Relaxed structures from a DFT study of In on Al's site in AlF3 (R-3c)

They can include metastable forms and reference structures, such as a clean host or a free molecule. Learned potentials proposed many of the starting structures, and made any amorphous part.

A periodic cell (Al15F48In, charge -2), relaxed in r2SCAN:
64
Lattice="-4.884 -8.4593 0 -9.768 0 0 -4.884 -2.8198 -8.323" pbc="T T T"
F -11.14 -8.152 -7.324
F -13.598 -7.419 -7.251
F -6.902 -5.575 -7.328
F -11.248 -3.19 -7.322
F -14.276 -9.892 -7.249
F -16.077 -8.065 -7.248
F -8.753 -7.183 -7.225
F -11.608 -5.746 -7.224
F -8.936 -3.995 -7.229
F -8.777 -9.543 -7.052
F -13.632 -4.531 -7.063
F -6.888 -2.83 -7.05
Al -14.649 -8.459 -6.251
Al -9.707 -8.405 -6.211
Al -12.186 -4.304 -6.212
Al -7.401 -4.21 -6.212
F -10.768 -9.567 -5.256
F -5.857 -4.544 -5.268
F -12.663 -2.802 -5.263
F -15.705 -9.469 -5.222
F -13.243 -8.871 -5.226
F -14.997 -7.037 -5.226
F -10.255 -7.019 -5.202
F -8.332 -5.378 -5.208
F -10.714 -4.529 -5.202
F -8.374 -8.637 -4.945
F -13.058 -5.342 -4.949
F -7.862 -2.942 -4.942
Al -14.65 -5.639 -4.165
Al -9.766 -5.642 -4.163
Al -12.206 -1.409 -4.161
Al -7.325 -1.412 -4.162
F -11.673 -8.343 -3.375
F -6.479 -5.933 -3.387
F -11.155 -2.642 -3.378
F -6.864 -8.476 -3.058
F -8.819 -6.752 -3.123
F -13.672 -6.733 -3.062
F -11.202 -5.905 -3.12
F -9.277 -4.265 -3.124
F -4.534 -4.243 -3.101
F -6.288 -2.411 -3.098
F -3.824 -1.811 -3.102
F -8.764 -1.714 -3.065
Al -12.132 -7.071 -2.111
Al -7.343 -6.969 -2.116
Al -9.823 -2.881 -2.114
Al -4.881 -2.821 -2.074
F -12.647 -8.444 -1.262
F -5.893 -6.713 -1.278
F -10.755 -1.751 -1.265
F -10.594 -7.287 -1.098
F -7.928 -5.532 -1.101
F -10.78 -4.106 -1.104
F -5.935 -3.858 -1.072
F -3.454 -3.217 -1.077
F -5.253 -1.385 -1.077
F -8.277 -8.086 -1.002
F -12.631 -5.706 -0.997
F -8.391 -3.128 -1
Al -9.763 -8.459 -0.002
In -4.893 -8.452 -0.01
Al -12.207 -4.231 -0.001
Al -7.324 -4.23 -0.001

A periodic cell (Al15F48In), relaxed in HSE06:
64
Lattice="-4.884 -8.4593 0 -9.768 0 0 -4.884 -2.8198 -8.323" pbc="T T T"
F -14.282 -9.884 -7.272
F -16.087 -8.083 -7.273
F -11.168 -8.146 -7.329
F -13.624 -7.421 -7.276
F -6.918 -5.594 -7.329
F -11.254 -3.19 -7.331
F -9.153 -9.747 -7.169
F -8.753 -7.317 -7.239
F -11.744 -5.695 -7.236
F -13.649 -4.134 -7.171
F -8.844 -3.916 -7.238
F -6.54 -3.045 -7.175
Al -14.663 -8.462 -6.247
Al -9.768 -8.404 -6.204
Al -12.179 -4.27 -6.206
Al -7.391 -4.249 -6.208
F -12.641 -2.8 -5.25
F -15.702 -9.49 -5.209
F -10.806 -9.54 -5.247
F -13.249 -8.847 -5.214
F -15.032 -7.044 -5.213
F -10.266 -7.02 -5.201
F -8.34 -5.37 -5.201
F -5.889 -4.582 -5.249
F -10.732 -4.53 -5.201
F -8.375 -8.726 -5.096
F -13.153 -5.311 -5.093
F -7.806 -2.883 -5.097
Al -9.779 -5.64 -4.165
Al -4.896 -5.641 -4.165
Al -7.338 -1.412 -4.165
Al -2.454 -1.412 -4.164
F -11.754 -8.401 -3.232
F -6.406 -5.972 -3.236
F -11.184 -2.557 -3.234
F -6.917 -8.482 -3.079
F -8.828 -6.752 -3.13
F -13.671 -6.701 -3.08
F -11.218 -5.91 -3.13
F -9.294 -4.26 -3.127
F -4.527 -4.239 -3.116
F -6.31 -2.435 -3.115
F -3.857 -1.792 -3.12
F -8.753 -1.743 -3.083
Al -12.165 -7.032 -2.125
Al -7.382 -7.013 -2.124
Al -9.792 -2.876 -2.122
Al -4.896 -2.821 -2.083
F -13.018 -8.236 -1.158
F -5.912 -7.147 -1.159
F -10.406 -1.534 -1.158
F -10.716 -7.369 -1.091
F -7.814 -5.587 -1.094
F -10.806 -3.968 -1.092
F -5.934 -3.863 -1.054
F -3.473 -3.202 -1.057
F -5.278 -1.399 -1.057
F -8.306 -8.093 -0.998
F -12.642 -5.691 -1
F -8.389 -3.138 -1.002
Al -7.338 -4.231 -0.003
Al -2.453 -4.231 -0.004
Al -4.895 -0.002 -0.003
In -0.019 -0.009 -0.001

A periodic cell (Al15F48In, charge -1, net moment 1 μB), relaxed in HSE06:
64
Lattice="-4.884 -8.4593 0 -9.768 0 0 -4.884 -2.8198 -8.323" pbc="T T T"
F -11.211 -8.119 -7.309
F -6.921 -5.644 -7.312
F -8.826 -3.915 -7.25
F -11.207 -3.167 -7.313
F -14.249 -9.879 -7.245
F -16.096 -8.116 -7.247
F -13.646 -7.399 -7.249
F -8.761 -7.333 -7.25
F -11.756 -5.682 -7.248
F -9.144 -9.762 -7.129
F -13.664 -4.121 -7.142
F -6.533 -3.031 -7.135
Al -14.663 -8.463 -6.234
Al -9.775 -8.448 -6.224
Al -12.215 -4.239 -6.231
Al -7.351 -4.237 -6.227
F -10.822 -9.553 -5.24
F -15.699 -9.479 -5.19
F -13.259 -8.851 -5.196
F -15.023 -7.051 -5.198
F -10.253 -7.03 -5.226
F -8.343 -5.355 -5.228
F -5.867 -4.587 -5.247
F -10.75 -4.541 -5.227
F -12.641 -2.779 -5.242
F -8.382 -8.712 -5.058
F -13.142 -5.31 -5.064
F -7.815 -2.896 -5.062
Al -9.781 -5.643 -4.199
Al -4.887 -5.645 -4.153
Al -7.348 -1.42 -4.151
Al -7.338 -9.859 -4.149
F -11.712 -8.378 -3.301
F -6.452 -5.945 -3.314
F -11.185 -2.599 -3.296
F -8.826 -6.75 -3.153
F -11.218 -5.918 -3.155
F -9.3 -4.261 -3.156
F -13.661 -6.721 -3.058
F -4.539 -4.246 -3.093
F -6.309 -2.422 -3.091
F -3.845 -1.8 -3.095
F -8.776 -1.74 -3.054
F -6.903 -8.463 -3.048
Al -12.112 -7.06 -2.112
Al -7.385 -6.945 -2.113
Al -9.84 -2.918 -2.111
Al -4.896 -2.823 -2.064
F -12.708 -8.349 -1.14
F -10.584 -7.291 -1.116
F -5.966 -6.805 -1.149
F -7.957 -5.512 -1.117
F -10.805 -4.127 -1.118
F -3.473 -3.237 -1.054
F -10.649 -1.762 -1.129
F -5.245 -1.382 -1.055
F -8.259 -8.069 -0.984
F -12.647 -5.74 -0.986
F -5.963 -3.845 -1.05
F -8.427 -3.113 -0.989
In -14.669 -8.45 -0.214
Al -9.748 -8.438 -0.003
Al -12.216 -4.272 -0.002
Al -7.372 -4.219 -0.003

A periodic cell (Al15F48In, charge -2), relaxed in HSE06:
64
Lattice="-4.884 -8.4593 0 -9.768 0 0 -4.884 -2.8198 -8.323" pbc="T T T"
Al -12.155 -7.076 -8.299
Al -7.316 -6.999 -8.289
Al -9.738 -2.831 -8.315
In -5.281 -3.027 -7.842
F -14.436 -9.774 -7.381
F -13.307 -4.286 -7.416
F -11.139 -8.176 -7.297
F -6.925 -5.578 -7.298
F -8.877 -4.04 -7.31
F -9.061 -9.682 -7.194
F -16.096 -8.012 -7.201
F -13.578 -7.392 -7.232
F -8.754 -7.266 -7.239
F -11.545 -5.793 -7.184
F -11.127 -3.185 -7.24
F -12.33 -10.708 -6.95
Al -7.312 -3.969 -6.32
Al -14.646 -8.448 -6.24
Al -9.71 -8.432 -6.219
Al -12.102 -4.309 -6.237
F -12.633 -2.825 -5.273
F -15.667 -9.516 -5.217
F -10.747 -9.521 -5.166
F -13.248 -8.887 -5.209
F -15.006 -7.06 -5.175
F -10.189 -7.056 -5.172
F -8.34 -5.29 -5.224
F -5.887 -4.582 -5.179
F -8.317 -8.738 -5.085
F -13.16 -5.305 -5.144
F -10.745 -4.562 -5.126
F -7.763 -2.995 -4.83
Al -9.706 -5.656 -4.152
Al -4.877 -5.617 -4.164
Al -12.181 -1.444 -4.173
Al -7.316 -1.426 -4.14
F -11.16 -2.613 -3.279
F -11.803 -8.427 -3.19
F -6.337 -5.967 -3.179
F -6.873 -8.503 -3.113
F -8.715 -6.739 -3.127
F -13.628 -6.647 -3.107
F -11.153 -6.011 -3.091
F -9.297 -4.286 -3.067
F -4.459 -4.215 -3.113
F -6.251 -2.416 -3.067
F -3.815 -1.792 -3.114
F -8.719 -1.746 -3.061
Al -7.284 -7.054 -2.079
Al -9.753 -2.861 -2.096
Al -4.855 -2.819 -2.064
Al -12.238 -7.079 -2.031
F -10.382 -1.515 -1.287
F -13.174 -8.132 -1.077
F -8.345 -8.136 -1.078
F -10.752 -7.451 -1.086
F -5.886 -7.235 -1.124
F -5.869 -3.909 -1.056
F -3.426 -3.161 -1.061
F -5.284 -1.42 -1.051
F -12.582 -5.614 -0.997
F -7.77 -5.624 -1.042
F -10.759 -3.945 -1.036
F -8.313 -3.2 -1.009

A periodic cell (Al15F48In, charge +1, net moment 1 μB), relaxed in HSE06:
64
Lattice="-4.884 -8.4593 0 -9.768 0 0 -4.884 -2.8198 -8.323" pbc="T T T"
Al -12.244 -7.032 -8.311
F -14.29 -9.88 -7.271
F -9.056 -9.501 -7.262
F -16.09 -8.088 -7.296
F -8.799 -7.558 -7.308
F -13.648 -7.407 -7.277
F -6.985 -5.673 -7.335
F -11.242 -3.179 -7.334
F -11.217 -8.154 -7.239
F -11.776 -5.675 -7.22
F -13.65 -4.02 -7.162
F -8.813 -3.905 -7.25
F -6.485 -3.057 -7.158
Al -14.662 -8.467 -6.24
Al -7.392 -4.262 -6.209
Al -12.172 -4.233 -6.196
Al -9.934 -8.425 -6.024
F -5.904 -4.609 -5.265
F -12.661 -2.75 -5.264
F -10.824 -9.677 -5.236
F -15.747 -9.451 -5.212
F -13.241 -8.877 -5.219
F -15.021 -7.047 -5.217
F -10.32 -6.976 -5.188
F -8.361 -5.412 -5.246
F -10.726 -4.492 -5.192
F -13.164 -5.269 -5.103
F -7.829 -2.917 -5.081
F -8.477 -8.728 -5.044
Al -9.768 -5.593 -4.154
Al -4.893 -5.645 -4.168
Al -7.378 -1.457 -4.136
Al -2.462 -1.406 -4.136
F -11.728 -8.416 -3.271
F -6.403 -5.981 -3.237
F -9.221 -4.228 -3.159
F -11.167 -2.561 -3.248
F -6.929 -8.476 -3.06
F -13.648 -6.709 -3.102
F -8.832 -6.731 -3.134
F -11.203 -5.885 -3.133
F -4.548 -4.25 -3.103
F -6.344 -2.454 -3.073
F -3.85 -1.821 -3.088
F -8.78 -1.687 -3.063
Al -12.139 -7.047 -2.166
Al -9.758 -2.871 -2.157
Al -7.39 -6.988 -2.119
Al -4.908 -2.843 -2.063
F -13.014 -8.222 -1.166
F -10.714 -4.014 -1.153
F -10.458 -1.591 -1.153
F -10.705 -7.387 -1.122
F -5.907 -7.099 -1.129
F -7.817 -5.563 -1.085
F -8.291 -8.076 -0.991
F -12.6 -5.696 -1.034
F -5.919 -3.879 -0.994
F -3.467 -3.26 -1.028
F -8.376 -3.096 -1.001
F -5.254 -1.416 -1.042
In -14.686 -8.472 -0.082
Al -12.088 -4.252 -0.118
Al -9.77 -8.458 -0.008

A periodic cell (Al15F48In), relaxed in DD-RSH-CAM:
64
Lattice="-4.884 -8.4593 0 -9.768 0 0 -4.884 -2.8198 -8.323" pbc="T T T"
F -11.102 -8.054 -7.35
F -11.209 -3.292 -7.353
F -14.423 -9.883 -7.274
F -16.017 -7.962 -7.274
F -13.557 -7.541 -7.279
F -7.031 -5.581 -7.349
F -8.685 -7.407 -7.216
F -11.858 -5.709 -7.211
F -13.602 -4.042 -7.151
F -8.8 -3.81 -7.212
F -6.485 -3.132 -7.152
F -9.254 -9.751 -7.15
Al -14.663 -8.461 -6.246
Al -9.771 -8.4 -6.199
Al -12.174 -4.27 -6.199
Al -7.395 -4.253 -6.199
F -10.877 -9.442 -5.258
F -5.938 -4.693 -5.26
F -12.52 -2.787 -5.262
F -15.774 -9.368 -5.211
F -13.32 -8.969 -5.215
F -14.893 -7.043 -5.215
F -10.177 -7.018 -5.2
F -8.387 -5.297 -5.198
F -10.773 -4.607 -5.2
F -8.446 -8.819 -5.076
F -13.198 -5.203 -5.073
F -7.693 -2.898 -5.075
Al -9.78 -5.641 -4.165
Al -4.896 -5.641 -4.165
Al -7.338 -1.412 -4.165
Al -2.454 -1.412 -4.165
F -11.866 -8.385 -3.254
F -6.361 -6.079 -3.256
F -11.113 -2.464 -3.254
F -7.039 -8.495 -3.067
F -8.786 -6.675 -3.13
F -13.621 -6.59 -3.069
F -11.172 -5.986 -3.132
F -9.382 -4.265 -3.13
F -4.666 -4.24 -3.114
F -6.24 -2.314 -3.115
F -3.786 -1.914 -3.119
F -8.682 -1.841 -3.071
Al -12.164 -7.029 -2.131
Al -7.385 -7.013 -2.13
Al -9.789 -2.882 -2.131
Al -4.896 -2.822 -2.084
F -13.074 -8.15 -1.177
F -5.957 -7.24 -1.179
F -10.305 -1.532 -1.18
F -10.759 -7.473 -1.117
F -7.702 -5.573 -1.118
F -10.874 -3.876 -1.114
F -6.003 -3.742 -1.051
F -3.542 -3.321 -1.055
F -5.137 -1.399 -1.056
F -8.35 -7.99 -0.977
F -12.528 -5.702 -0.98
F -8.458 -3.228 -0.979
Al -7.338 -4.231 -0.003
Al -2.454 -4.231 -0.003
Al -4.895 -0.002 -0.003
In -0.013 -0.003 -0.003

A periodic cell (Al15F48In, charge -1, net moment 1 μB), relaxed in DD-RSH-CAM:
64
Lattice="-4.884 -8.4593 0 -9.768 0 0 -4.884 -2.8198 -8.323" pbc="T T T"
F -11.146 -8.03 -7.341
F -13.579 -7.517 -7.253
F -7.033 -5.632 -7.342
F -11.163 -3.268 -7.345
F -14.389 -9.877 -7.249
F -16.027 -7.995 -7.249
F -8.696 -7.433 -7.23
F -11.876 -5.687 -7.228
F -8.771 -3.807 -7.23
F -9.269 -9.787 -7.114
F -13.62 -4.004 -7.124
F -6.447 -3.129 -7.117
Al -14.663 -8.462 -6.23
Al -9.787 -8.447 -6.222
Al -12.205 -4.23 -6.226
Al -7.348 -4.247 -6.223
F -10.899 -9.454 -5.252
F -5.918 -4.706 -5.257
F -12.516 -2.762 -5.255
F -15.773 -9.353 -5.19
F -13.333 -8.978 -5.195
F -14.88 -7.05 -5.197
F -10.171 -7.028 -5.23
F -8.385 -5.287 -5.229
F -10.786 -4.611 -5.23
F -8.457 -8.805 -5.043
F -13.184 -5.199 -5.046
F -7.7 -2.915 -5.043
Al -14.648 -5.648 -4.151
Al -9.781 -5.642 -4.203
Al -7.34 -9.853 -4.147
Al -7.352 -1.424 -4.148
F -11.832 -8.371 -3.311
F -6.397 -6.055 -3.321
F -11.117 -2.497 -3.304
F -8.789 -6.678 -3.161
F -11.175 -5.984 -3.162
F -9.38 -4.264 -3.162
F -4.67 -4.246 -3.094
F -6.242 -2.31 -3.093
F -3.78 -1.915 -3.098
F -7.017 -8.472 -3.034
F -13.613 -6.62 -3.041
F -8.712 -1.834 -3.039
Al -12.103 -7.057 -2.117
Al -7.394 -6.942 -2.118
Al -9.841 -2.925 -2.115
Al -4.895 -2.823 -2.067
F -10.593 -7.372 -1.156
F -7.88 -5.48 -1.157
F -10.87 -4.076 -1.155
F -12.706 -8.281 -1.12
F -6.028 -6.834 -1.128
F -6.029 -3.732 -1.052
F -3.538 -3.351 -1.058
F -10.591 -1.796 -1.109
F -5.111 -1.382 -1.058
F -8.286 -7.978 -0.956
F -12.552 -5.763 -0.96
F -8.493 -3.182 -0.961
In -14.668 -8.453 -0.232
Al -9.741 -8.436 -0.007
Al -12.218 -4.278 -0.007
Al -7.377 -4.213 -0.006

A periodic cell (Al15F48In, charge +1, net moment 1 μB), relaxed in DD-RSH-CAM:
64
Lattice="-4.884 -8.4593 0 -9.768 0 0 -4.884 -2.8198 -8.323" pbc="T T T"
F -11.018 -8.091 -7.383
F -7.051 -5.565 -7.374
F -11.197 -3.327 -7.353
F -14.47 -9.877 -7.273
F -15.999 -7.916 -7.275
F -13.51 -7.587 -7.263
F -8.571 -9.874 -7.243
F -8.69 -7.472 -7.158
F -11.864 -5.737 -7.174
F -13.598 -4.011 -7.188
F -8.761 -3.766 -7.213
F -6.402 -3.102 -7.094
Al -14.664 -8.457 -6.241
Al -12.172 -4.266 -6.196
Al -7.396 -4.25 -6.187
Al -9.849 -8.234 -6.082
F -10.872 -9.448 -5.347
F -5.96 -4.722 -5.26
F -12.578 -2.723 -5.342
F -15.83 -9.315 -5.223
F -13.341 -9.01 -5.206
F -14.847 -7.037 -5.213
F -8.431 -5.305 -5.228
F -8.537 -8.826 -5.081
F -10.31 -6.93 -5.132
F -13.215 -5.151 -5.073
F -10.794 -4.546 -5.149
F -7.679 -2.906 -5.053
Al -4.898 -5.637 -4.159
Al -7.353 -1.414 -4.154
Al -2.457 -1.414 -4.16
Al -9.791 -5.585 -4.123
F -11.093 -2.518 -3.355
F -11.869 -8.362 -3.289
F -8.787 -6.675 -3.153
F -6.348 -6.111 -3.243
F -7.051 -8.506 -3.054
F -13.608 -6.56 -3.06
F -11.165 -5.932 -3.059
F -9.301 -4.259 -3.122
F -4.713 -4.236 -3.109
F -6.21 -2.258 -3.133
F -3.752 -1.951 -3.11
F -8.684 -1.831 -3.025
Al -9.816 -2.922 -2.162
Al -12.172 -7.029 -2.13
Al -7.393 -7.001 -2.127
Al -4.901 -2.818 -2.082
F -10.503 -1.615 -1.259
F -13.138 -8.173 -1.214
F -10.915 -3.948 -1.179
F -10.795 -7.506 -1.114
F -5.96 -7.231 -1.112
F -7.697 -5.546 -1.136
F -6.05 -3.689 -1.052
F -8.358 -7.955 -0.974
F -3.586 -3.376 -1.029
F -5.094 -1.401 -1.05
F -12.58 -5.762 -0.894
F -8.53 -3.204 -0.932
In -9.851 -0.179 -0.138
Al -9.778 -8.457 -0.003
Al -7.356 -4.219 -0.013
Al -2.452 -4.234 -0.007

A periodic cell (Al15F48In, charge +1, net moment 1 μB), relaxed in HSE06:
64
Lattice="-4.884 -8.4593 0 -9.768 0 0 -4.884 -2.8198 -8.323" pbc="T T T"
Al -7.337 -7.055 -8.314
F -11.101 -8.176 -7.353
F -14.311 -9.882 -7.269
F -16.067 -8.043 -7.267
F -13.584 -7.447 -7.254
F -6.943 -5.593 -7.332
F -11.242 -3.225 -7.347
F -8.547 -9.874 -7.222
F -8.761 -7.396 -7.194
F -11.743 -5.72 -7.222
F -13.653 -4.138 -7.195
F -8.808 -3.886 -7.244
F -6.469 -3.023 -7.122
Al -14.657 -8.458 -6.241
Al -12.172 -4.28 -6.226
Al -7.393 -4.249 -6.194
Al -9.854 -8.256 -6.09
F -12.719 -2.703 -5.379
F -10.796 -9.538 -5.313
F -15.747 -9.452 -5.222
F -13.255 -8.872 -5.207
F -14.996 -7.039 -5.204
F -8.384 -5.372 -5.216
F -5.908 -4.602 -5.239
F -10.759 -4.47 -5.167
F -8.457 -8.713 -5.09
F -10.385 -6.932 -5.146
F -13.156 -5.255 -5.088
F -7.802 -2.886 -5.09
Al -7.346 -9.847 -4.16
Al -4.894 -5.636 -4.158
Al -7.354 -1.421 -4.157
Al -9.798 -5.582 -4.126
F -11.743 -8.393 -3.264
F -11.192 -2.588 -3.314
F -6.396 -5.983 -3.22
F -6.933 -8.469 -3.083
F -13.652 -6.681 -3.071
F -8.838 -6.736 -3.137
F -11.227 -5.864 -3.066
F -9.25 -4.247 -3.119
F -4.542 -4.237 -3.111
F -6.292 -2.407 -3.136
F -3.833 -1.818 -3.121
F -8.768 -1.744 -3.061
Al -12.162 -7.052 -2.131
Al -7.388 -6.995 -2.121
Al -9.826 -2.902 -2.146
Al -4.901 -2.824 -2.084
F -13.044 -8.286 -1.203
F -10.556 -1.597 -1.219
F -10.734 -7.393 -1.094
F -5.9 -7.133 -1.118
F -7.813 -5.577 -1.094
F -10.857 -4.012 -1.137
F -5.976 -3.837 -1.068
F -5.242 -1.399 -1.064
F -8.298 -8.072 -0.997
F -3.51 -3.263 -1.033
F -8.456 -3.125 -0.969
F -12.703 -5.786 -0.882
In -9.824 -0.12 -0.103
Al -9.768 -8.46 -0.007
Al -7.354 -4.224 -0.017

A periodic cell (Al15F48In, charge -2), relaxed in HSE06:
64
Lattice="-4.884 -8.4593 0 -9.768 0 0 -4.884 -2.8198 -8.323" pbc="T T T"
Al -12.159 -7.079 -8.302
Al -7.314 -7.005 -8.284
Al -9.741 -2.827 -8.32
In -5.32 -3.024 -7.88
F -14.443 -9.783 -7.379
F -13.348 -4.254 -7.373
F -11.137 -8.17 -7.302
F -6.938 -5.586 -7.298
F -8.851 -4 -7.299
F -11.13 -3.202 -7.253
F -9.085 -9.719 -7.177
F -16.091 -8.012 -7.198
F -13.576 -7.408 -7.235
F -8.753 -7.29 -7.242
F -11.573 -5.784 -7.193
F -12.31 -10.632 -6.898
Al -7.288 -3.935 -6.333
Al -14.644 -8.454 -6.238
Al -9.713 -8.441 -6.219
Al -12.105 -4.306 -6.228
F -12.629 -2.824 -5.263
F -15.665 -9.516 -5.212
F -10.74 -9.517 -5.15
F -13.252 -8.892 -5.201
F -14.998 -7.062 -5.178
F -10.193 -7.058 -5.182
F -8.337 -5.299 -5.227
F -5.861 -4.582 -5.205
F -8.316 -8.739 -5.086
F -13.144 -5.314 -5.131
F -10.736 -4.561 -5.134
F -7.735 -3.019 -4.814
Al -9.704 -5.662 -4.161
Al -4.876 -5.617 -4.17
Al -12.179 -1.444 -4.17
Al -7.313 -1.432 -4.143
F -11.16 -2.623 -3.28
F -11.818 -8.426 -3.192
F -6.35 -5.962 -3.199
F -6.873 -8.503 -3.106
F -8.723 -6.754 -3.13
F -13.64 -6.643 -3.097
F -11.156 -6.011 -3.099
F -9.292 -4.3 -3.067
F -4.468 -4.212 -3.12
F -6.251 -2.4 -3.05
F -8.717 -1.763 -3.073
F -3.811 -1.792 -3.106
Al -7.288 -7.044 -2.089
Al -9.751 -2.875 -2.106
Al -4.853 -2.823 -2.062
Al -12.242 -7.08 -2.035
F -10.367 -1.512 -1.312
F -13.177 -8.137 -1.073
F -8.332 -8.121 -1.061
F -10.749 -7.461 -1.101
F -5.877 -7.209 -1.139
F -7.777 -5.615 -1.056
F -5.875 -3.904 -1.056
F -3.429 -3.173 -1.059
F -12.574 -5.623 -0.992
F -10.762 -3.944 -1.038
F -8.322 -3.193 -0.999
F -5.265 -1.426 -1.037

A periodic cell (Al15F48In, charge -2), relaxed in DD-RSH-CAM:
64
Lattice="-4.884 -8.4593 0 -9.768 0 0 -4.884 -2.8198 -8.323" pbc="T T T"
Al -12.165 -7.083 -8.302
Al -7.302 -7.013 -8.283
Al -9.731 -2.836 -8.313
In -5.35 -3.064 -7.897
F -13.303 -4.082 -7.382
F -14.522 -9.82 -7.349
F -11.075 -8.086 -7.321
F -7.053 -5.602 -7.311
F -8.819 -3.965 -7.322
F -15.989 -7.92 -7.218
F -13.514 -7.532 -7.239
F -8.671 -7.425 -7.228
F -11.712 -5.782 -7.175
F -11.067 -3.298 -7.247
F -9.225 -9.772 -7.142
F -12.355 -10.62 -6.898
Al -7.287 -3.916 -6.352
Al -14.627 -8.476 -6.235
Al -9.722 -8.447 -6.211
Al -12.114 -4.29 -6.225
F -12.525 -2.807 -5.265
F -15.735 -9.409 -5.215
F -10.81 -9.413 -5.156
F -13.312 -9.004 -5.184
F -14.854 -7.084 -5.172
F -10.093 -7.042 -5.198
F -13.22 -5.199 -5.155
F -8.405 -5.187 -5.228
F -5.94 -4.729 -5.214
F -8.383 -8.836 -5.073
F -10.809 -4.643 -5.113
F -7.57 -3.006 -4.814
Al -9.703 -5.65 -4.166
Al -14.648 -5.626 -4.179
Al -12.178 -1.442 -4.165
Al -7.304 -1.425 -4.135
F -11.09 -2.524 -3.287
F -11.924 -8.412 -3.195
F -8.664 -6.666 -3.153
F -6.276 -6.09 -3.191
F -6.981 -8.517 -3.09
F -13.558 -6.516 -3.1
F -11.085 -6.098 -3.088
F -9.374 -4.293 -3.069
F -4.619 -4.208 -3.13
F -8.642 -1.869 -3.067
F -3.742 -1.907 -3.099
F -6.183 -2.27 -3.04
Al -7.297 -7.049 -2.092
Al -9.742 -2.871 -2.11
Al -4.854 -2.825 -2.062
Al -12.228 -7.071 -2.038
F -10.218 -1.471 -1.33
F -13.238 -8.029 -1.094
F -8.393 -8.016 -1.064
F -10.803 -7.562 -1.084
F -5.948 -7.322 -1.118
F -7.673 -5.599 -1.085
F -10.822 -3.833 -1.06
F -3.501 -3.308 -1.057
F -12.441 -5.64 -0.972
F -5.947 -3.789 -1.048
F -8.392 -3.263 -0.962
F -5.143 -1.426 -1.044

A periodic cell (Al15F48In, charge -1, atomic moments summing to 0.8 μB), relaxed in r2SCAN:
64
Lattice="-4.884 -8.4593 0 -9.768 0 0 -4.884 -2.8198 -8.323" pbc="T T T"
Al -12.176 -7.075 -8.321
Al -7.334 -7.021 -8.321
In -4.903 -2.832 -8.089
F -14.29 -9.908 -7.275
F -11.123 -8.188 -7.334
F -16.082 -8.064 -7.27
F -13.59 -7.436 -7.271
F -6.902 -5.549 -7.338
F -11.284 -3.208 -7.328
F -8.872 -9.533 -7.186
F -8.747 -7.165 -7.201
F -11.586 -5.779 -7.204
F -13.569 -4.488 -7.197
F -8.974 -4.016 -7.211
F -6.877 -2.913 -7.179
Al -14.655 -8.471 -6.261
Al -9.71 -8.378 -6.208
Al -12.159 -4.34 -6.21
Al -7.446 -4.23 -6.211
F -10.767 -9.555 -5.254
F -5.888 -4.56 -5.274
F -12.661 -2.832 -5.267
F -15.703 -9.506 -5.235
F -13.237 -8.862 -5.231
F -15.03 -7.048 -5.233
F -10.261 -7.032 -5.167
F -8.335 -5.387 -5.176
F -10.722 -4.536 -5.165
F -8.362 -8.682 -5.023
F -13.101 -5.355 -5.025
F -7.853 -2.92 -5.011
Al -4.9 -5.645 -4.176
Al -12.212 -1.434 -4.174
Al -7.323 -1.415 -4.17
Al -9.772 -5.651 -4.123
F -11.735 -8.397 -3.254
F -6.422 -5.97 -3.269
F -11.173 -2.585 -3.258
F -6.894 -8.51 -3.086
F -8.81 -6.762 -3.098
F -13.688 -6.711 -3.083
F -11.216 -5.934 -3.095
F -9.295 -4.263 -3.095
F -4.511 -4.24 -3.132
F -6.297 -2.45 -3.124
F -3.856 -1.801 -3.13
F -8.74 -1.728 -3.083
Al -12.208 -7.057 -2.091
Al -7.338 -7.052 -2.1
Al -9.774 -2.844 -2.096
Al -4.886 -2.832 -2.09
F -13.027 -8.265 -1.169
F -5.876 -7.148 -1.189
F -10.424 -1.53 -1.185
F -10.725 -7.373 -1.073
F -7.803 -5.615 -1.075
F -10.785 -3.969 -1.075
F -5.892 -3.908 -1.07
F -3.448 -3.171 -1.078
F -5.312 -1.417 -1.076
F -8.342 -8.14 -1.025
F -12.642 -5.646 -1.013
F -8.332 -3.168 -1.017
Al -4.917 -0.034 0.001
